Relaxed structures: V2GaC

In V2GaC, one Ga atom in 8 was replaced by Mn, Co or Au. All runs used one cell of 32 atoms, in which the atoms and the lattice relaxed.

Mn substituting for Ga in V2GaC (P63/mmc), 1 in 8, spin-polarized, relaxed in r2SCAN:
{"group": "P-6m2", "cell": {"a": 5.817, "c": 12.889}, "sites": [["C", "2h", "1/3", "2/3", 0.2518], ["C", "6n", 0.3345, 0.1672, 0.2509], ["Ga", "1f", "2/3", "1/3", 0.5], ["Ga", "3j", 0.0023, 0.5011, 0], ["Ga", "3k", 0.1659, 0.3319, 0.5], ["Mn", "1a", 0, 0, 0], ["V", "2g", 0, 0, 0.3361], ["V", "2i", "2/3", "1/3", 0.1649], ["V", "6n", 0.167, 0.334, 0.1667], ["V", "6n", 0.5005, 0.001, 0.3373]]}

Mn substituting for Ga in V2GaC (P63/mmc), 1 in 8, spin-polarized, relaxed in PBEsol:
{"group": "P-6m2", "cell": {"a": 5.78, "c": 12.762}, "sites": [["C", "2h", "1/3", "2/3", 0.2501], ["C", "6n", 0.3344, 0.1672, 0.2499], ["Ga", "1f", "2/3", "1/3", 0.5], ["Ga", "3j", 0.0003, 0.5002, 0], ["Ga", "3k", 0.1661, 0.3321, 0.5], ["Mn", "1a", 0, 0, 0], ["V", "2g", 0, 0, 0.3353], ["V", "2i", "2/3", "1/3", 0.1645], ["V", "6n", 0.166, 0.3319, 0.1646], ["V", "6n", 0.5001, 0.0002, 0.3362]]}

Co substituting for Ga in V2GaC (P63/mmc), 1 in 8, spin-polarized, relaxed in r2SCAN:
{"group": "P-6m2", "cell": {"a": 5.819, "c": 12.775}, "sites": [["C", "2h", "1/3", "2/3", 0.2482], ["C", "6n", 0.3342, 0.1671, 0.2494], ["Co", "1a", 0, 0, 0], ["Ga", "1f", "2/3", "1/3", 0.5], ["Ga", "3j", 0.5006, 0.0012, 0], ["Ga", "3k", 0.1661, 0.3322, 0.5], ["V", "2g", 0, 0, 0.335], ["V", "2i", "2/3", "1/3", 0.1643], ["V", "6n", 0.0007, 0.5004, 0.3355], ["V", "6n", 0.1651, 0.3301, 0.1633]]}

Co substituting for Ga in V2GaC (P63/mmc), 1 in 8, spin-polarized, relaxed in PBEsol:
{"group": "P-6m2", "cell": {"a": 5.783, "c": 12.693}, "sites": [["C", "2h", "1/3", "2/3", 0.2476], ["C", "6n", 0.3342, 0.1671, 0.249], ["Co", "1a", 0, 0, 0], ["Ga", "1f", "2/3", "1/3", 0.5], ["Ga", "3j", 0.5016, 0.0032, 0], ["Ga", "3k", 0.1661, 0.3322, 0.5], ["V", "2g", 0, 0, 0.3346], ["V", "2i", "2/3", "1/3", 0.1643], ["V", "6n", 0.0009, 0.5005, 0.3352], ["V", "6n", 0.1649, 0.3298, 0.1628]]}

Au substituting for Ga in V2GaC (P63/mmc), 1 in 8, relaxed in r2SCAN:
{"group": "P-6m2", "cell": {"a": 5.844, "c": 12.878}, "sites": [["Au", "1a", 0, 0, 0], ["C", "2h", "1/3", "2/3", 0.2521], ["C", "6n", 0.3343, 0.1672, 0.2515], ["Ga", "1f", "2/3", "1/3", 0.5], ["Ga", "3j", 0.5012, 0.0023, 0], ["Ga", "3k", 0.1657, 0.3314, 0.5], ["V", "2g", 0, 0, 0.3361], ["V", "2i", "2/3", "1/3", 0.1672], ["V", "6n", 0.1675, 0.3349, 0.1685], ["V", "6n", 0.5003, 0.0005, 0.3372]]}

Au substituting for Ga in V2GaC (P63/mmc), 1 in 8, relaxed in PBEsol:
{"group": "P-6m2", "cell": {"a": 5.809, "c": 12.816}, "sites": [["Au", "1a", 0, 0, 0], ["C", "2h", "1/3", "2/3", 0.2522], ["C", "6n", 0.3343, 0.1671, 0.2516], ["Ga", "1f", "2/3", "1/3", 0.5], ["Ga", "3j", 0.5011, 0.0023, 0], ["Ga", "3k", 0.1658, 0.3316, 0.5], ["V", "2g", 0, 0, 0.3362], ["V", "2i", "2/3", "1/3", 0.1671], ["V", "6n", 0.1674, 0.3347, 0.1684], ["V", "6n", 0.5003, 0.0005, 0.3372]]}
